Relaxed structures: Sr2Au3CuGa4

In Sr2Au3CuGa4, one Ga atom in 12 (site 1 of 3) was replaced by Ge, Sn or Hg. All runs used one cell of 30 atoms, in which the atoms and the lattice relaxed.

Sr2Au3CuGa4 (C222), relaxed in r2SCAN:
{"group": "C222", "cell": {"a": 6.242, "b": 6.278, "c": 10.606}, "sites": [["Au", "2b", 0, 0.5, 0], ["Au", "4k", 0.25, 0.25, 0.6349], ["Cu", "2a", 0, 0, 0], ["Ga", "2c", 0, 0.5, 0.5], ["Ga", "2d", 0, 0, 0.5], ["Ga", "4k", 0.25, 0.25, 0.8808], ["Sr", "4k", 0.25, 0.25, 0.2468]]}

Sr2Au3CuGa4 (C222), relaxed in PBEsol:
{"group": "C222", "cell": {"a": 6.18, "b": 6.223, "c": 10.571}, "sites": [["Au", "2b", 0, 0.5, 0], ["Au", "4k", 0.25, 0.25, 0.6359], ["Cu", "2a", 0, 0, 0], ["Ga", "2c", 0, 0.5, 0.5], ["Ga", "2d", 0, 0, 0.5], ["Ga", "4k", 0.25, 0.25, 0.8793], ["Sr", "4k", 0.25, 0.25, 0.2468]]}

Ge substituting for Ga (site 1 of 3) in Sr2Au3CuGa4 (C222), 1 in 12, relaxed in r2SCAN:
{"group": "C222", "cell": {"a": 6.274, "b": 18.872, "c": 10.515}, "sites": [["Au", "2b", 0, 0.5, 0], ["Au", "4g", 0, 0.157, 0], ["Au", "4k", 0.25, 0.25, 0.3485], ["Au", "8l", 0.249, 0.0875, 0.6264], ["Cu", "2a", 0, 0, 0], ["Cu", "4g", 0, 0.3426, 0], ["Ga", "2d", 0, 0, 0.5], ["Ga", "4h", 0, 0.173, 0.5], ["Ga", "4h", 0, 0.3252, 0.5], ["Ga", "4k", 0.25, 0.25, 0.101], ["Ga", "8l", 0.2497, 0.4211, 0.8726], ["Ge", "2c", 0, 0.5, 0.5], ["Sr", "4k", 0.25, 0.25, 0.7623], ["Sr", "8l", 0.2485, 0.4166, 0.253]]}

Ge substituting for Ga (site 1 of 3) in Sr2Au3CuGa4 (C222), 1 in 12, relaxed in PBEsol:
{"group": "C222", "cell": {"a": 6.207, "b": 18.706, "c": 10.488}, "sites": [["Au", "2b", 0, 0.5, 0], ["Au", "4g", 0, 0.1563, 0], ["Au", "4k", 0.25, 0.25, 0.3472], ["Au", "8l", 0.2495, 0.0874, 0.627], ["Cu", "2a", 0, 0, 0], ["Cu", "4g", 0, 0.3434, 0], ["Ga", "2d", 0, 0, 0.5], ["Ga", "4h", 0, 0.1731, 0.5], ["Ga", "4h", 0, 0.3254, 0.5], ["Ga", "4k", 0.25, 0.25, 0.1008], ["Ga", "8l", 0.2499, 0.4216, 0.8705], ["Ge", "2c", 0, 0.5, 0.5], ["Sr", "4k", 0.25, 0.25, 0.763], ["Sr", "8l", 0.2488, 0.4164, 0.253]]}

Sn substituting for Ga (site 1 of 3) in Sr2Au3CuGa4 (C222), 1 in 12, relaxed in r2SCAN:
{"group": "C222", "cell": {"a": 6.277, "b": 18.967, "c": 10.611}, "sites": [["Au", "2b", 0, 0.5, 0], ["Au", "4g", 0, 0.1743, 0], ["Au", "4k", 0.25, 0.25, 0.3764], ["Au", "8l", 0.2376, 0.0842, 0.6468], ["Cu", "2a", 0, 0, 0], ["Cu", "4g", 0, 0.3259, 0], ["Ga", "2d", 0, 0, 0.5], ["Ga", "4h", 0, 0.1621, 0.5], ["Ga", "4h", 0, 0.3369, 0.5], ["Ga", "4k", 0.25, 0.25, 0.1307], ["Ga", "8l", 0.2489, 0.0874, 0.8907], ["Sn", "2c", 0, 0.5, 0.5], ["Sr", "4k", 0.25, 0.25, 0.7463], ["Sr", "8l", 0.2488, 0.416, 0.2398]]}

Sn substituting for Ga (site 1 of 3) in Sr2Au3CuGa4 (C222), 1 in 12, relaxed in PBEsol:
{"group": "C222", "cell": {"a": 6.212, "b": 18.819, "c": 10.569}, "sites": [["Au", "2b", 0, 0.5, 0], ["Au", "4g", 0, 0.175, 0], ["Au", "4k", 0.25, 0.25, 0.3761], ["Au", "8l", 0.2379, 0.084, 0.6477], ["Cu", "2a", 0, 0, 0], ["Cu", "4g", 0, 0.3255, 0], ["Ga", "2d", 0, 0, 0.5], ["Ga", "4h", 0, 0.162, 0.5], ["Ga", "4h", 0, 0.3372, 0.5], ["Ga", "4k", 0.25, 0.25, 0.1331], ["Ga", "8l", 0.2489, 0.0876, 0.8901], ["Sn", "2c", 0, 0.5, 0.5], ["Sr", "4k", 0.25, 0.25, 0.746], ["Sr", "8l", 0.2487, 0.4161, 0.2394]]}

Hg substituting for Ga (site 1 of 3) in Sr2Au3CuGa4 (C222), 1 in 12, relaxed in r2SCAN:
{"group": "C222", "cell": {"a": 6.261, "b": 19.025, "c": 10.581}, "sites": [["Au", "2b", 0, 0.5, 0], ["Au", "4g", 0, 0.1552, 0], ["Au", "4k", 0.25, 0.25, 0.3418], ["Au", "8l", 0.2331, 0.094, 0.63], ["Cu", "2a", 0, 0, 0], ["Cu", "4g", 0, 0.3449, 0], ["Ga", "2d", 0, 0, 0.5], ["Ga", "4h", 0, 0.1797, 0.5], ["Ga", "4h", 0, 0.325, 0.5], ["Ga", "4k", 0.25, 0.25, 0.0967], ["Ga", "8l", 0.249, 0.0771, 0.8716], ["Hg", "2c", 0, 0.5, 0.5], ["Sr", "4k", 0.25, 0.25, 0.7682], ["Sr", "8l", 0.2474, 0.4158, 0.2525]]}

Hg substituting for Ga (site 1 of 3) in Sr2Au3CuGa4 (C222), 1 in 12, relaxed in PBEsol:
{"group": "C222", "cell": {"a": 6.187, "b": 18.849, "c": 10.56}, "sites": [["Au", "2b", 0, 0.5, 0], ["Au", "4g", 0, 0.1549, 0], ["Au", "4k", 0.25, 0.25, 0.3419], ["Au", "8l", 0.2331, 0.0936, 0.6308], ["Cu", "2a", 0, 0, 0], ["Cu", "4g", 0, 0.3454, 0], ["Ga", "2d", 0, 0, 0.5], ["Ga", "4h", 0, 0.1792, 0.5], ["Ga", "4h", 0, 0.3259, 0.5], ["Ga", "4k", 0.25, 0.25, 0.0973], ["Ga", "8l", 0.2486, 0.0769, 0.8701], ["Hg", "2c", 0, 0.5, 0.5], ["Sr", "4k", 0.25, 0.25, 0.7685], ["Sr", "8l", 0.2464, 0.4157, 0.2527]]}
